Monoclinic Nb2IrAl5 from first principles

Nb2IrAl5 was modelled from Ti2CoAl5 (C2/m; itself made from Al by substitution) by replacing Co by Ir, then replacing Ti by Nb.

Structure relaxed by r2SCAN in our DFT code. Relaxed separately: the hybrid HSE06 (our DFT code), PBEsol (our DFT code) and the machine-learned potential PET-OMat-S.

Computing times, on virtual CPUs of a shared AMD EPYC server
Method | k-points | One run
r2SCAN (our DFT code) | 8×8×9 | 75 s on 1 CPU
r2SCAN (VASP) | 8×8×9 | not given
PBEsol (our DFT code) | 8×8×9 | 56 s on 1 CPU
v2-sregTM (VASP) | 8×8×9 | not given
r2SCAN+D3(BJ)-ATM (our DFT code) | 8×8×9 | 41 s on 1 CPU
HSE03 (our DFT code) | 7×7×7 | 48 s on 4 CPUs
HSE06 (our DFT code) | 7×7×7 | 50 s on 4 CPUs
PET-OMat-S | n/a | under 1 s on 1 CPU
One run is the wall time to compute the 8-atom cell from scratch, at fixed geometry with those k-points, plus any analysis of its bands, orbitals and charges, which differs between methods.

A machine-learned potential finds that this structure, once disturbed, distorts and gains at least 44 meV per atom. HSE06 tends to make a metal's bands too wide and its moments too large, so a GGA is often nearer to measurement. The density of states is a broadened average over interpolated bands, and can be 20% or more from the value at the Fermi level itself.

Formation energy (eV/atom): r2SCAN gives −0.345, HSE06 gives −0.373, PBEsol gives −0.303, PET-OMat-S gives −0.312
Volume per atom (Å³): r2SCAN gives 15.81, HSE06 gives 15.77, PBEsol gives 15.67, PET-OMat-S gives 16.16
Bulk modulus (GPa): HSE06 gives 156
Density of states at E_F (states/eV per atom): r2SCAN gives 0.52, HSE06 gives 0.43, PBEsol gives 0.56
Shear modulus (GPa): HSE06 gives 50
Debye temperature from elasticity (K): HSE06 gives 364
Highest phonon at Γ (cm⁻¹): PBEsol gives 381, PET-OMat-S gives 385

It has no band gap in r2SCAN. It has none in HSE03 or HSE06 either.

At 0 K, PBEsol finds it unstable, with imaginary vibration at the zone centre (down to 45i cm⁻¹).

Monoclinic, C2/m (No. 12), with a = 9.792 Å, b = 5.601 Å, c = 5.515 Å, β = 123.2°
Al 2a (0, 0, 0), 4f (1/4, 1/4, 1/2), 2b (0, 1/2, 0), 2d (0, 1/2, 1/2)
Nb 4e (1/4, 1/4, 0)
Ir 2c (0, 0, 1/2)